Relaxed structures: NbMoN2

In NbMoN2, one Nb atom in 8 was replaced by Hf, Pb or Bi. All runs used one cell of 32 atoms, in which the atoms and the lattice relaxed.

Hf substituting for Nb in NbMoN2 (P63/mmc), 1 in 8, relaxed in PBE (VASP):
{"group": "P-3m1", "cell": {"a": 5.789, "c": 11.6}, "sites": [["Hf", "1b", 0, 0, 0.5], ["Mo", "2c", 0, 0, 0.2489], ["Mo", "6i", 0.0009, 0.5004, 0.2494], ["N", "2d", "1/3", "2/3", 0.6328], ["N", "2d", "1/3", "2/3", 0.8679], ["N", "6i", 0.1668, 0.3337, 0.1318], ["N", "6i", 0.1672, 0.3344, 0.3663], ["Nb", "1a", 0, 0, 0], ["Nb", "3e", 0, 0.5, 0], ["Nb", "3f", 0, 0.5, 0.5]]}

Pb substituting for Nb in NbMoN2 (P63/mmc), 1 in 8, relaxed in PBE (VASP):
{"group": "P-3m1", "cell": {"a": 5.795, "c": 11.869}, "sites": [["Mo", "2c", 0, 0, 0.2433], ["Mo", "6i", 0.0023, 0.5012, 0.2437], ["N", "2d", "1/3", "2/3", 0.6373], ["N", "2d", "1/3", "2/3", 0.8703], ["N", "6i", 0.1668, 0.3336, 0.1284], ["N", "6i", 0.1757, 0.3515, 0.3505], ["Nb", "1a", 0, 0, 0], ["Nb", "3e", 0, 0.5, 0], ["Nb", "3f", 0, 0.5, 0.5], ["Pb", "1b", 0, 0, 0.5]]}

Bi substituting for Nb in NbMoN2 (P63/mmc), 1 in 8, relaxed in PBE (VASP):
{"group": "P-3m1", "cell": {"a": 5.797, "c": 11.881}, "sites": [["Bi", "1b", 0, 0, 0.5], ["Mo", "2c", 0, 0, 0.243], ["Mo", "6i", 0.002, 0.501, 0.2434], ["N", "2d", "1/3", "2/3", 0.6386], ["N", "2d", "1/3", "2/3", 0.8706], ["N", "6i", 0.1668, 0.3336, 0.1282], ["N", "6i", 0.1754, 0.3507, 0.3503], ["Nb", "1a", 0, 0, 0], ["Nb", "3e", 0, 0.5, 0], ["Nb", "3f", 0, 0.5, 0.5]]}
